Relaxed structures: TiNiCuIn

In TiNiCuIn, every Ni atom was replaced by Fe, Co, Pd or Pt. Each began in the structure of TiNiCuIn, and the atoms and the lattice relaxed within its symmetry.

TiNiCuIn (F-43m), relaxed in LAK (VASP):
{"group": "F-43m", "cell": {"a": 6.235}, "sites": [["Cu", "4c", 0.25, 0.25, 0.25], ["In", "4b", 0, 0, 0.5], ["Ni", "4d", 0.25, 0.25, 0.75], ["Ti", "4a", 0, 0, 0]]}

TiNiCuIn (F-43m), relaxed in OFR2 (VASP):
{"group": "F-43m", "cell": {"a": 6.101}, "sites": [["Cu", "4c", 0.25, 0.25, 0.25], ["In", "4b", 0, 0, 0.5], ["Ni", "4d", 0.25, 0.25, 0.75], ["Ti", "4a", 0, 0, 0]]}

TiNiCuIn (F-43m), relaxed in AM05 (SIESTA):
{"group": "F-43m", "cell": {"a": 6.091}, "sites": [["Cu", "4d", 0.25, 0.25, 0.75], ["In", "4b", 0, 0, 0.5], ["Ni", "4c", 0.25, 0.25, 0.25], ["Ti", "4a", 0, 0, 0]]}

TiFeCuIn (F-43m), spin-polarized, not the ground state, relaxed in PBEsol (our DFT code):
{"group": "F-43m", "cell": {"a": 6.114}, "sites": [["Cu", "4c", 0.25, 0.25, 0.25], ["Fe", "4d", 0.25, 0.25, 0.75], ["In", "4b", 0, 0, 0.5], ["Ti", "4a", 0, 0, 0]]}

TiFeCuIn (F-43m), spin-polarized, not the ground state, relaxed in LDA (Quantum ESPRESSO):
{"group": "F-43m", "cell": {"a": 6.026}, "sites": [["Cu", "4d", 0.25, 0.25, 0.75], ["Fe", "4c", 0.25, 0.25, 0.25], ["In", "4b", 0, 0, 0.5], ["Ti", "4a", 0, 0, 0]]}

TiFeCuIn (F-43m), spin-polarized, not the ground state, relaxed in LAK (VASP) (doubtful):
{"group": "F-43m", "cell": {"a": 6.365}, "sites": [["Cu", "4c", 0.25, 0.25, 0.25], ["Fe", "4d", 0.25, 0.25, 0.75], ["In", "4b", 0, 0, 0.5], ["Ti", "4a", 0, 0, 0]]}

TiFeCuIn (F-43m), spin-polarized, not the ground state, relaxed in OFR2 (VASP):
{"group": "F-43m", "cell": {"a": 6.152}, "sites": [["Cu", "4d", 0.25, 0.25, 0.75], ["Fe", "4c", 0.25, 0.25, 0.25], ["In", "4b", 0, 0, 0.5], ["Ti", "4a", 0, 0, 0]]}

TiFeCuIn (F-43m), spin-polarized, not the ground state, relaxed in AM05 (SIESTA):
{"group": "F-43m", "cell": {"a": 6.116}, "sites": [["Cu", "4d", 0.25, 0.25, 0.75], ["Fe", "4c", 0.25, 0.25, 0.25], ["In", "4b", 0, 0, 0.5], ["Ti", "4a", 0, 0, 0]]}

TiCoCuIn (F-43m), relaxed in PBEsol (our DFT code):
{"group": "F-43m", "cell": {"a": 6.073}, "sites": [["Co", "4d", 0.25, 0.25, 0.75], ["Cu", "4c", 0.25, 0.25, 0.25], ["In", "4b", 0, 0, 0.5], ["Ti", "4a", 0, 0, 0]]}

TiCoCuIn (F-43m), relaxed in LDA (Quantum ESPRESSO):
{"group": "F-43m", "cell": {"a": 6.002}, "sites": [["Co", "4c", 0.25, 0.25, 0.25], ["Cu", "4d", 0.25, 0.25, 0.75], ["In", "4b", 0, 0, 0.5], ["Ti", "4a", 0, 0, 0]]}

TiCoCuIn (F-43m), relaxed in LAK (VASP):
{"group": "F-43m", "cell": {"a": 6.211}, "sites": [["Co", "4c", 0.25, 0.25, 0.25], ["Cu", "4d", 0.25, 0.25, 0.75], ["In", "4b", 0, 0, 0.5], ["Ti", "4a", 0, 0, 0]]}

TiCoCuIn (F-43m), relaxed in OFR2 (VASP):
{"group": "F-43m", "cell": {"a": 6.078}, "sites": [["Co", "4d", 0.25, 0.25, 0.75], ["Cu", "4c", 0.25, 0.25, 0.25], ["In", "4b", 0, 0, 0.5], ["Ti", "4a", 0, 0, 0]]}

TiCoCuIn (F-43m), relaxed in HSE06 (our DFT code):
{"group": "F-43m", "cell": {"a": 6.102}, "sites": [["Co", "4c", 0.25, 0.25, 0.25], ["Cu", "4d", 0.25, 0.25, 0.75], ["In", "4b", 0, 0, 0.5], ["Ti", "4a", 0, 0, 0]]}

TiCoCuIn (F-43m), relaxed in AM05 (SIESTA):
{"group": "F-43m", "cell": {"a": 6.077}, "sites": [["Co", "4c", 0.25, 0.25, 0.25], ["Cu", "4d", 0.25, 0.25, 0.75], ["In", "4b", 0, 0, 0.5], ["Ti", "4a", 0, 0, 0]]}

TiPdCuIn (F-43m), relaxed in OFR2 (VASP):
{"group": "F-43m", "cell": {"a": 6.28}, "sites": [["Cu", "4d", 0.25, 0.25, 0.75], ["In", "4b", 0, 0, 0.5], ["Pd", "4c", 0.25, 0.25, 0.25], ["Ti", "4a", 0, 0, 0]]}

TiPtCuIn (F-43m), relaxed in PBEsol (our DFT code):
{"group": "F-43m", "cell": {"a": 6.29}, "sites": [["Cu", "4d", 0.25, 0.25, 0.75], ["In", "4b", 0, 0, 0.5], ["Pt", "4c", 0.25, 0.25, 0.25], ["Ti", "4a", 0, 0, 0]]}

TiPtCuIn (F-43m), relaxed in LDA (Quantum ESPRESSO):
{"group": "F-43m", "cell": {"a": 6.225}, "sites": [["Cu", "4d", 0.25, 0.25, 0.75], ["In", "4b", 0, 0, 0.5], ["Pt", "4c", 0.25, 0.25, 0.25], ["Ti", "4a", 0, 0, 0]]}

TiPtCuIn (F-43m), relaxed in LAK (VASP):
{"group": "F-43m", "cell": {"a": 6.412}, "sites": [["Cu", "4d", 0.25, 0.25, 0.75], ["In", "4b", 0, 0, 0.5], ["Pt", "4c", 0.25, 0.25, 0.25], ["Ti", "4a", 0, 0, 0]]}

TiPtCuIn (F-43m), relaxed in OFR2 (VASP):
{"group": "F-43m", "cell": {"a": 6.297}, "sites": [["Cu", "4d", 0.25, 0.25, 0.75], ["In", "4b", 0, 0, 0.5], ["Pt", "4c", 0.25, 0.25, 0.25], ["Ti", "4a", 0, 0, 0]]}

TiPtCuIn (F-43m), relaxed in HSE06 (our DFT code):
{"group": "F-43m", "cell": {"a": 6.324}, "sites": [["Cu", "4d", 0.25, 0.25, 0.75], ["In", "4b", 0, 0, 0.5], ["Pt", "4c", 0.25, 0.25, 0.25], ["Ti", "4a", 0, 0, 0]]}

TiPtCuIn (F-43m), relaxed in AM05 (SIESTA):
{"group": "F-43m", "cell": {"a": 6.289}, "sites": [["Cu", "4c", 0.25, 0.25, 0.25], ["In", "4b", 0, 0, 0.5], ["Pt", "4d", 0.25, 0.25, 0.75], ["Ti", "4a", 0, 0, 0]]}

TiPtCuIn (F-43m), held on the lattice of TiNiCuIn, relaxed in r2SCAN (our DFT code):
{"group": "F-43m", "cell": {"a": 6.126}, "sites": [["Cu", "4d", 0.25, 0.25, 0.75], ["In", "4b", 0, 0, 0.5], ["Pt", "4c", 0.25, 0.25, 0.25], ["Ti", "4a", 0, 0, 0]]}

TiPtCuIn (F-43m), held on the lattice of TiNiCuIn, relaxed in PBEsol (our DFT code):
{"group": "F-43m", "cell": {"a": 6.094}, "sites": [["Cu", "4d", 0.25, 0.25, 0.75], ["In", "4b", 0, 0, 0.5], ["Pt", "4c", 0.25, 0.25, 0.25], ["Ti", "4a", 0, 0, 0]]}

TiPtCuIn (F-43m), held on the lattice of TiNiCuIn, relaxed in LDA (Quantum ESPRESSO):
{"group": "F-43m", "cell": {"a": 6.022}, "sites": [["Cu", "4c", 0.25, 0.25, 0.25], ["In", "4b", 0, 0, 0.5], ["Pt", "4d", 0.25, 0.25, 0.75], ["Ti", "4a", 0, 0, 0]]}

TiPtCuIn (F-43m), held on the lattice of TiNiCuIn, relaxed in LAK (VASP):
{"group": "F-43m", "cell": {"a": 6.235}, "sites": [["Cu", "4c", 0.25, 0.25, 0.25], ["In", "4b", 0, 0, 0.5], ["Pt", "4d", 0.25, 0.25, 0.75], ["Ti", "4a", 0, 0, 0]]}

TiPtCuIn (F-43m), held on the lattice of TiNiCuIn, relaxed in OFR2 (VASP):
{"group": "F-43m", "cell": {"a": 6.1}, "sites": [["Cu", "4c", 0.25, 0.25, 0.25], ["In", "4b", 0, 0, 0.5], ["Pt", "4d", 0.25, 0.25, 0.75], ["Ti", "4a", 0, 0, 0]]}

TiPtCuIn (F-43m), held on the lattice of TiNiCuIn, relaxed in HSE06 (our DFT code):
{"group": "F-43m", "cell": {"a": 6.134}, "sites": [["Cu", "4c", 0.25, 0.25, 0.25], ["In", "4b", 0, 0, 0.5], ["Pt", "4d", 0.25, 0.25, 0.75], ["Ti", "4a", 0, 0, 0]]}

TiPtCuIn (F-43m), held on the lattice of TiNiCuIn, relaxed in AM05 (SIESTA):
{"group": "F-43m", "cell": {"a": 6.091}, "sites": [["Cu", "4d", 0.25, 0.25, 0.75], ["In", "4b", 0, 0, 0.5], ["Pt", "4c", 0.25, 0.25, 0.25], ["Ti", "4a", 0, 0, 0]]}
